Relaxed structures: AsP

In AsP, one As atom in 16 was replaced by Mg or Sb. All runs used one cell of 32 atoms, in which the atoms and the lattice relaxed.

AsP (P21/m), relaxed in r2SCAN+D3(BJ) (our DFT code):
{"group": "P2_1/m", "cell": {"a": 4.573, "b": 3.414, "c": 5.933, "beta": 90.6}, "sites": [["As", "2e", 0.156, 0.75, 0.0881], ["P", "2e", 0.1278, 0.25, 0.5809]]}

AsP (P21/m), relaxed in vdW-DF2 (VASP):
{"group": "P2_1/m", "cell": {"a": 4.861, "b": 3.559, "c": 6.215, "beta": 91.02}, "sites": [["As", "2e", 0.1511, 0.75, 0.0901], ["P", "2e", 0.1224, 0.25, 0.5806]]}

AsP (P21/m), relaxed in r2SCAN+D3(BJ)-ATM (our DFT code):
{"group": "P2_1/m", "cell": {"a": 4.645, "b": 3.415, "c": 5.938, "beta": 90.61}, "sites": [["As", "2e", 0.1537, 0.75, 0.088], ["P", "2e", 0.126, 0.25, 0.581]]}

Mg substituting for As in AsP (P21/m), 1 in 16, relaxed in r2SCAN+D3(BJ) (our DFT code):
32
Lattice="-0.1304 6.835 5.9998 -0.1304 -6.835 5.9998 8.436 0 5.9645" pbc="T T T"
P 0.498 -2.531 3.489
P 0.456 0.868 3.567
As 3.386 0.859 5.416
As 3.485 -2.612 5.454
As 4.817 -0.828 6.5
As 0.54 2.563 6.537
As 4.807 2.563 6.498
As 0.578 -0.934 6.558
As 0.578 6.06 6.558
Mg 0.936 -4.272 6.651
P 3.474 -4.272 8.359
P 3.46 -0.843 8.465
P 7.826 -0.818 8.464
P 3.474 2.563 8.465
P 3.46 5.969 8.465
P 7.831 2.563 8.562
P 4.564 -5.969 9.431
P 4.564 -2.575 9.431
P 4.617 0.859 9.445
P 4.617 4.267 9.445
P 0.368 0.822 9.489
P 0.326 -2.577 9.567
As 7.677 -5.927 11.391
As 3.256 -2.568 11.416
As 7.677 -2.617 11.391
As 7.625 0.783 11.502
As 3.354 0.903 11.454
As 7.625 4.343 11.502
As 4.686 -0.88 12.5
As 4.829 2.563 12.511
P 7.695 -0.891 14.464
P 7.717 2.563 14.48

Mg substituting for As in AsP (P21/m), 1 in 16, relaxed in rVV10 (our DFT code):
32
Lattice="-0.1605 6.9635 6.1465 -0.1605 -6.9635 6.1465 8.5123 0 6.0698" pbc="T T T"
P 0.486 -2.581 3.574
P 0.452 0.878 3.671
As 3.503 -2.653 5.541
As 3.41 0.875 5.513
As 4.871 -0.845 6.635
As 4.857 2.611 6.639
As 0.572 -0.973 6.742
As 0.534 2.611 6.713
As 0.572 6.196 6.742
Mg 0.794 -4.352 6.854
P 3.469 -4.352 8.533
P 3.482 -0.857 8.645
P 7.88 -0.83 8.641
P 3.496 2.611 8.648
P 3.482 6.08 8.645
P 7.86 2.611 8.787
P 4.584 -6.076 9.629
P 4.584 -2.629 9.629
P 4.654 0.875 9.646
P 4.654 4.348 9.646
P 0.326 0.84 9.721
P 0.291 -2.619 9.818
As 7.67 -6.057 11.6
As 7.67 -2.648 11.6
As 3.249 -2.615 11.659
As 7.664 0.783 11.747
As 3.342 0.912 11.687
As 7.664 4.44 11.747
As 4.71 -0.895 12.782
As 4.827 2.611 12.797
P 7.719 -0.911 14.788
P 7.736 2.611 14.787

Mg substituting for As in AsP (P21/m), 1 in 16, relaxed in r2SCAN+D3(BJ)-ATM (our DFT code):
32
Lattice="-0.1352 6.8454 6.0095 -0.1352 -6.8454 6.0095 8.4817 0 5.9684" pbc="T T T"
P 0.5 -2.534 3.495
P 0.454 0.869 3.576
As 3.406 0.86 5.419
As 3.505 -2.615 5.455
As 4.835 -0.83 6.506
As 4.826 2.567 6.504
As 0.576 -0.935 6.572
As 0.535 2.567 6.551
As 0.576 6.069 6.572
Mg 0.918 -4.278 6.666
P 3.488 -4.278 8.367
P 3.478 -0.844 8.473
P 7.872 -0.82 8.474
P 3.494 2.567 8.474
P 3.478 5.978 8.473
P 7.873 2.567 8.577
P 4.579 -5.977 9.441
P 4.579 -2.58 9.441
P 0.365 0.823 9.504
P 4.635 0.86 9.455
P 4.635 4.274 9.455
P 0.318 -2.58 9.586
As 7.722 -5.939 11.403
As 3.27 -2.572 11.429
As 7.722 -2.617 11.403
As 7.668 0.783 11.518
As 3.37 0.903 11.465
As 7.668 4.351 11.518
As 4.7 -0.881 12.516
As 4.84 2.567 12.527
P 7.737 -0.891 14.483
P 7.758 2.567 14.499

Mg substituting for As in AsP (P21/m), 1 in 16, relaxed in HSE06+D3(BJ) (our DFT code):
32
Lattice="-0.1642 6.725 5.9241 -0.1642 -6.725 5.9241 7.996 0 5.8322" pbc="T T T"
P 0.474 -2.498 3.453
P 0.415 0.861 3.524
As 3.152 0.837 5.32
As 3.26 -2.571 5.355
As 4.604 -0.817 6.4
As 0.525 2.522 6.443
As 4.579 2.522 6.393
As 0.544 -0.957 6.483
As 0.544 6.001 6.483
Mg 0.86 -4.203 6.568
P 3.236 -4.203 8.211
P 3.234 -0.824 8.332
P 7.373 -0.812 8.3
P 3.239 2.522 8.325
P 3.234 5.868 8.332
P 7.325 2.522 8.388
P 4.314 -5.868 9.295
P 4.314 -2.539 9.295
P 4.379 0.853 9.311
P 4.379 4.19 9.311
P 0.251 -2.542 9.448
P 0.31 0.817 9.377
As 7.136 -5.848 11.161
As 7.136 -2.558 11.161
As 2.988 -2.518 11.245
As 7.155 0.752 11.304
As 3.096 0.89 11.279
As 7.155 4.292 11.304
As 4.44 -0.865 12.324
As 4.583 2.522 12.33
P 7.208 -0.87 14.224
P 7.24 2.522 14.211

Sb substituting for As in AsP (P21/m), 1 in 16, relaxed in r2SCAN+D3(BJ) (our DFT code) (doubtful):
32
Lattice="-0.0923 6.8576 5.9638 -0.0923 -6.8576 5.9638 9.0591 0 5.9882" pbc="T T T"
P 0.502 -2.551 3.446
P 0.504 0.854 3.512
As 3.804 -2.561 5.433
As 3.79 0.855 5.443
Sb 0.76 -4.286 6.486
As 0.59 -0.863 6.491
As 5.203 -0.851 6.506
As 0.609 2.572 6.5
As 5.193 2.572 6.501
As 0.59 6.006 6.491
P 3.87 -4.286 8.476
P 3.871 -0.856 8.468
P 8.419 -0.834 8.474
P 3.871 2.572 8.47
P 3.871 5.999 8.468
P 8.405 2.572 8.575
P 5.022 -6.002 9.44
P 5.022 -2.57 9.44
P 0.41 0.836 9.41
P 5.032 0.857 9.43
P 5.032 4.286 9.43
P 0.412 -2.568 9.476
As 8.219 -6.053 11.37
As 3.697 -2.57 11.407
As 8.219 -2.519 11.37
As 3.711 0.846 11.397
As 8.25 0.859 11.463
As 8.25 4.284 11.463
As 5.11 -0.863 12.469
As 5.096 2.572 12.467
P 8.327 -0.88 14.438
P 8.333 2.572 14.439

Sb substituting for As in AsP (P21/m), 1 in 16, relaxed in rVV10 (our DFT code):
32
Lattice="-0.1009 7.0057 6.1263 -0.1009 -7.0057 6.1263 8.7962 0 6.1343" pbc="T T T"
P 0.505 -2.605 3.539
P 0.505 0.875 3.603
As 3.663 -2.621 5.563
As 3.631 0.872 5.572
Sb 0.752 -4.379 6.677
As 0.598 -0.887 6.678
As 5.077 -0.865 6.683
As 0.62 2.627 6.689
As 5.062 2.627 6.674
As 0.598 6.141 6.678
P 3.728 -4.379 8.697
P 3.724 -0.874 8.694
P 8.151 -0.853 8.692
P 3.727 2.627 8.696
P 3.724 6.128 8.694
P 8.125 2.627 8.803
P 4.881 -6.133 9.687
P 0.404 -2.626 9.73
P 4.881 -2.624 9.687
P 0.404 0.853 9.666
P 4.9 0.876 9.669
P 4.9 4.378 9.669
As 7.929 -6.188 11.651
As 3.53 -2.624 11.699
As 7.929 -2.569 11.651
As 3.562 0.87 11.689
As 7.971 0.878 11.752
As 7.971 4.376 11.752
As 4.977 -0.886 12.809
As 4.977 2.627 12.808
P 8.05 -0.899 14.819
P 8.058 2.627 14.82

Sb substituting for As in AsP (P21/m), 1 in 16, relaxed in vdW-DF2 (VASP):
32
Lattice="-0.1182 7.1486 6.2433 -0.1182 -7.1486 6.2433 9.6614 0 6.2388" pbc="T T T"
P 0.495 -2.658 3.603
P 0.499 0.89 3.675
As 4.077 -2.674 5.664
As 4.057 0.892 5.67
Sb 0.762 -4.468 6.802
As 0.578 -0.89 6.808
As 5.511 -0.887 6.802
As 0.59 2.681 6.816
As 5.5 2.681 6.798
As 0.578 6.252 6.808
P 4.146 -4.468 8.859
P 4.139 -0.893 8.853
P 8.992 -0.873 8.85
P 4.137 2.681 8.854
P 8.994 2.681 8.945
P 4.139 6.254 8.853
P 0.377 0.871 9.847
P 5.311 -6.257 9.862
P 0.38 -2.677 9.918
P 5.311 -2.678 9.862
P 5.317 0.894 9.851
P 5.317 4.468 9.851
As 8.783 -6.303 11.87
As 3.939 -2.679 11.914
As 8.783 -2.633 11.87
As 3.959 0.886 11.908
As 8.796 0.896 11.956
As 8.796 4.466 11.956
As 5.393 -0.901 13.046
As 5.39 2.681 13.044
P 8.874 -0.915 15.094
P 8.877 2.681 15.093

Sb substituting for As in AsP (P21/m), 1 in 16, relaxed in r2SCAN+D3(BJ)-ATM (our DFT code):
32
Lattice="-0.0911 6.859 5.966 -0.0911 -6.859 5.966 9.2275 0 5.9948" pbc="T T T"
P 0.502 -2.551 3.447
P 0.505 0.853 3.514
As 3.887 -2.562 5.439
As 3.875 0.856 5.448
Sb 0.762 -4.287 6.488
As 0.591 -0.861 6.493
As 5.289 -0.852 6.509
As 0.61 2.572 6.501
As 5.28 2.572 6.505
As 0.591 6.006 6.493
P 3.956 -4.287 8.481
P 3.956 -0.856 8.473
P 8.586 -0.835 8.482
P 3.956 2.572 8.474
P 3.956 6.001 8.473
P 8.574 2.572 8.581
P 5.11 -6.003 9.445
P 5.11 -2.571 9.445
P 0.411 0.837 9.413
P 5.118 0.857 9.437
P 5.118 4.287 9.437
P 0.414 -2.568 9.48
As 8.388 -6.054 11.381
As 3.784 -2.571 11.414
As 8.388 -2.52 11.381
As 3.796 0.847 11.405
As 8.416 0.859 11.472
As 8.416 4.285 11.472
As 5.198 -0.862 12.475
As 5.183 2.572 12.473
P 8.495 -0.88 14.448
P 8.5 2.572 14.448

Sb substituting for As in AsP (P21/m), 1 in 16, relaxed in HSE06+D3(BJ) (our DFT code) (doubtful: it relaxed to a cell whose proportions differ from the given one's by over 8%):
32
Lattice="-0.0949 6.7715 5.9132 -0.0949 -6.7715 5.9132 8.2398 0 5.9208" pbc="T T T"
P 0.503 -2.524 3.423
P 0.5 0.848 3.478
As 3.396 -2.524 5.373
As 3.365 0.837 5.383
Sb 0.724 -4.232 6.445
As 0.601 -0.869 6.44
As 4.793 -0.835 6.45
As 0.626 2.539 6.446
As 4.77 2.539 6.44
As 0.601 5.948 6.44
P 3.456 -4.232 8.383
P 3.462 -0.843 8.394
P 7.616 -0.827 8.388
P 3.463 2.539 8.39
P 3.462 5.921 8.394
P 7.562 2.539 8.494
P 0.408 0.831 9.336
P 4.621 0.847 9.339
P 4.621 4.232 9.339
P 4.596 -5.924 9.353
P 0.405 -2.541 9.391
P 4.596 -2.541 9.353
As 7.376 -5.992 11.243
As 7.376 -2.472 11.243
As 3.27 -2.53 11.297
As 3.301 0.831 11.286
As 7.444 0.841 11.352
As 7.444 4.238 11.352
As 4.698 -0.858 12.363
As 4.692 2.539 12.356
P 7.522 -0.866 14.302
P 7.527 2.539 14.29
